Relaxed structures: In3Al2P3As2

Biaxial strain was applied to In3Al2P3As2 in the (0001) plane. Positive strain is tensile. Indices refer to the conventional cell of the ordered crystal (R3m). The atoms and the rest of the lattice relaxed, so that the only stress is the imposed one.

In3Al2P3As2 (R3m), relaxed in HSE06 (VASP):
{"group": "R3m", "cell": {"a": 4.106, "c": 50.414}, "sites": [["Al", "3a", 0, 0, 0.6014], ["Al", "3a", 0, 0, 0.9991], ["As", "3a", 0, 0, 0.1516], ["As", "3a", 0, 0, 0.9502], ["In", "3a", 0, 0, 0.2037], ["In", "3a", 0, 0, 0.3969], ["In", "3a", 0, 0, 0.7984], ["P", "3a", 0, 0, 0.346], ["P", "3a", 0, 0, 0.5546], ["P", "3a", 0, 0, 0.748]]}

In3Al2P3As2 (R3m), -1.2% biaxial strain in the (0001) plane, relaxed in HSE06 (VASP):
{"group": "R3m", "cell": {"a": 4.06, "c": 50.709}, "sites": [["Al", "3a", 0, 0, 0.0011], ["Al", "3a", 0, 0, 0.3987], ["As", "3a", 0, 0, 0.0496], ["As", "3a", 0, 0, 0.8481], ["In", "3a", 0, 0, 0.2018], ["In", "3a", 0, 0, 0.6033], ["In", "3a", 0, 0, 0.7965], ["P", "3a", 0, 0, 0.2519], ["P", "3a", 0, 0, 0.4451], ["P", "3a", 0, 0, 0.6539]]}

In3Al2P3As2 (R3m), -1.2% biaxial strain in the (0001) plane, relaxed in PBEsol (VASP):
{"group": "R3m", "cell": {"a": 4.048, "c": 50.665}, "sites": [["Al", "3a", 0, 0, 0.0009], ["Al", "3a", 0, 0, 0.3987], ["As", "3a", 0, 0, 0.0495], ["As", "3a", 0, 0, 0.8481], ["In", "3a", 0, 0, 0.202], ["In", "3a", 0, 0, 0.6034], ["In", "3a", 0, 0, 0.7966], ["P", "3a", 0, 0, 0.2519], ["P", "3a", 0, 0, 0.4452], ["P", "3a", 0, 0, 0.6538]]}

In3Al2P3As2 (R3m), -1.2% biaxial strain in the (0001) plane, relaxed in r2SCAN (VASP):
{"group": "R3m", "cell": {"a": 4.057, "c": 50.79}, "sites": [["Al", "3a", 0, 0, 0.6014], ["Al", "3a", 0, 0, 0.9989], ["As", "3a", 0, 0, 0.1519], ["As", "3a", 0, 0, 0.9505], ["In", "3a", 0, 0, 0.2035], ["In", "3a", 0, 0, 0.3966], ["In", "3a", 0, 0, 0.7981], ["P", "3a", 0, 0, 0.346], ["P", "3a", 0, 0, 0.555], ["P", "3a", 0, 0, 0.7481]]}

In3Al2P3As2 (R3m), -2.4% biaxial strain in the (0001) plane, relaxed in HSE06 (VASP):
{"group": "R3m", "cell": {"a": 4.011, "c": 51.055}, "sites": [["Al", "3a", 0, 0, 0.6012], ["Al", "3a", 0, 0, 0.9988], ["As", "3a", 0, 0, 0.1521], ["As", "3a", 0, 0, 0.9507], ["In", "3a", 0, 0, 0.2033], ["In", "3a", 0, 0, 0.3964], ["In", "3a", 0, 0, 0.7979], ["P", "3a", 0, 0, 0.3463], ["P", "3a", 0, 0, 0.5551], ["P", "3a", 0, 0, 0.7483]]}

In3Al2P3As2 (R3m), -2.4% biaxial strain in the (0001) plane, relaxed in PBEsol (VASP):
{"group": "R3m", "cell": {"a": 3.999, "c": 51.035}, "sites": [["Al", "3a", 0, 0, 0.001], ["Al", "3a", 0, 0, 0.3988], ["As", "3a", 0, 0, 0.0492], ["As", "3a", 0, 0, 0.8479], ["In", "3a", 0, 0, 0.2023], ["In", "3a", 0, 0, 0.6037], ["In", "3a", 0, 0, 0.7968], ["P", "3a", 0, 0, 0.2517], ["P", "3a", 0, 0, 0.4449], ["P", "3a", 0, 0, 0.6536]]}

In3Al2P3As2 (R3m), -2.4% biaxial strain in the (0001) plane, relaxed in r2SCAN (VASP):
{"group": "R3m", "cell": {"a": 4.008, "c": 51.133}, "sites": [["Al", "3a", 0, 0, 0.0012], ["Al", "3a", 0, 0, 0.3987], ["As", "3a", 0, 0, 0.0493], ["As", "3a", 0, 0, 0.8478], ["In", "3a", 0, 0, 0.2022], ["In", "3a", 0, 0, 0.6037], ["In", "3a", 0, 0, 0.7967], ["P", "3a", 0, 0, 0.2517], ["P", "3a", 0, 0, 0.4447], ["P", "3a", 0, 0, 0.6538]]}

In3Al2P3As2 (R3m), -3.6% biaxial strain in the (0001) plane, relaxed in HSE06 (VASP):
{"group": "R3m", "cell": {"a": 3.962, "c": 51.401}, "sites": [["Al", "3a", 0, 0, 0.0014], ["Al", "3a", 0, 0, 0.3989], ["As", "3a", 0, 0, 0.0491], ["As", "3a", 0, 0, 0.8477], ["In", "3a", 0, 0, 0.2024], ["In", "3a", 0, 0, 0.6039], ["In", "3a", 0, 0, 0.7969], ["P", "3a", 0, 0, 0.2515], ["P", "3a", 0, 0, 0.4446], ["P", "3a", 0, 0, 0.6536]]}

In3Al2P3As2 (R3m), -3.6% biaxial strain in the (0001) plane, relaxed in PBEsol (VASP):
{"group": "R3m", "cell": {"a": 3.95, "c": 51.414}, "sites": [["Al", "3a", 0, 0, 0.601], ["Al", "3a", 0, 0, 0.9988], ["As", "3a", 0, 0, 0.1524], ["As", "3a", 0, 0, 0.951], ["In", "3a", 0, 0, 0.2029], ["In", "3a", 0, 0, 0.396], ["In", "3a", 0, 0, 0.7974], ["P", "3a", 0, 0, 0.3465], ["P", "3a", 0, 0, 0.5553], ["P", "3a", 0, 0, 0.7485]]}

In3Al2P3As2 (R3m), -3.6% biaxial strain in the (0001) plane, relaxed in r2SCAN (VASP):
{"group": "R3m", "cell": {"a": 3.958, "c": 51.486}, "sites": [["Al", "3a", 0, 0, 0.0014], ["Al", "3a", 0, 0, 0.3989], ["As", "3a", 0, 0, 0.0491], ["As", "3a", 0, 0, 0.8476], ["In", "3a", 0, 0, 0.2024], ["In", "3a", 0, 0, 0.604], ["In", "3a", 0, 0, 0.7969], ["P", "3a", 0, 0, 0.2515], ["P", "3a", 0, 0, 0.4445], ["P", "3a", 0, 0, 0.6537]]}

In3Al2P3As2 (R3m), -3.6% biaxial strain in the (0001) plane, other dimensions held, relaxed in HSE06 (VASP):
{"group": "R3m", "cell": {"a": 3.962, "c": 50.445}, "sites": [["Al", "3a", 0, 0, 0.0012], ["Al", "3a", 0, 0, 0.3987], ["As", "3a", 0, 0, 0.0493], ["As", "3a", 0, 0, 0.8478], ["In", "3a", 0, 0, 0.2022], ["In", "3a", 0, 0, 0.6038], ["In", "3a", 0, 0, 0.7967], ["P", "3a", 0, 0, 0.2517], ["P", "3a", 0, 0, 0.4448], ["P", "3a", 0, 0, 0.6538]]}

In3Al2P3As2 (R3m), -3.6% biaxial strain in the (0001) plane, other dimensions held, relaxed in PBEsol (VASP):
{"group": "R3m", "cell": {"a": 3.95, "c": 50.308}, "sites": [["Al", "3a", 0, 0, 0.6013], ["Al", "3a", 0, 0, 0.999], ["As", "3a", 0, 0, 0.1522], ["As", "3a", 0, 0, 0.9508], ["In", "3a", 0, 0, 0.2032], ["In", "3a", 0, 0, 0.3961], ["In", "3a", 0, 0, 0.7976], ["P", "3a", 0, 0, 0.3462], ["P", "3a", 0, 0, 0.5552], ["P", "3a", 0, 0, 0.7482]]}

In3Al2P3As2 (R3m), -3.6% biaxial strain in the (0001) plane, other dimensions held, relaxed in r2SCAN (VASP):
{"group": "R3m", "cell": {"a": 3.958, "c": 50.462}, "sites": [["Al", "3a", 0, 0, 0.0012], ["Al", "3a", 0, 0, 0.3986], ["As", "3a", 0, 0, 0.0492], ["As", "3a", 0, 0, 0.8477], ["In", "3a", 0, 0, 0.2023], ["In", "3a", 0, 0, 0.6039], ["In", "3a", 0, 0, 0.7967], ["P", "3a", 0, 0, 0.2517], ["P", "3a", 0, 0, 0.4446], ["P", "3a", 0, 0, 0.6539]]}
